Tetragonal GdNiBi2 from first principles

This crystal was built from GdNiSb2 (P4/nmm) by replacing Sb by Bi.

VASP relaxed the cell in PBEsol, with PBE PAW potentials (Ni, Gd, Bi_d), a 500 eV cutoff, Gaussian smearing of 0.1 eV. That geometry also served for r2SCAN (VASP). A copy was also relaxed with the machine-learned potential PET-OMat-S.

Computing times, on virtual CPUs of a shared Intel Xeon server
Method | k-points | One run
PBEsol (VASP) | 9×9×4 | 5 min on 16 CPUs
r2SCAN (VASP) | 9×9×4 | 20 min on 12 CPUs
PET-OMat-S | n/a | under 1 s on 1 CPU
One run is the wall time to compute the 8-atom cell from scratch, at fixed geometry with those k-points, plus any analysis of its bands, orbitals and charges, which differs between methods.

PBEsol: Without U the 4f levels lie too near the Fermi level. r2SCAN: Without U the 4f levels lie too near the Fermi level. The density of states is a broadened average over interpolated bands, and can be 20% or more from the value at the Fermi level itself. The spins were started parallel, and another order may lie lower.

Tetragonal, P4/nmm (No. 129, origin choice 1), with a = 4.488 Å, c = 9.312 Å
Ni 2a (0, 0, 0)
Bi 2b (0, 0, 1/2), 2c (0, 1/2, 0.150)
Gd 2c (1/2, 0, 0.226)

Property | PBEsol | PET-OMat-S | r2SCAN
Formation energy (eV/atom) | −0.541 | −0.460 | n/a
Spin moment per atom (μB) | 1.75 | n/a | 1.77
Volume per atom (Å³) | 23.45 | 24.74 | n/a
Density of states at E_F (states/eV per atom) | 0.72 | n/a | 0.60

It has no band gap in PBEsol, and the states at the Fermi level are mainly Ni d and Bi p.

At 0 K, PET-OMat-S finds it unstable, with imaginary vibration at the zone centre (down to 34i cm⁻¹).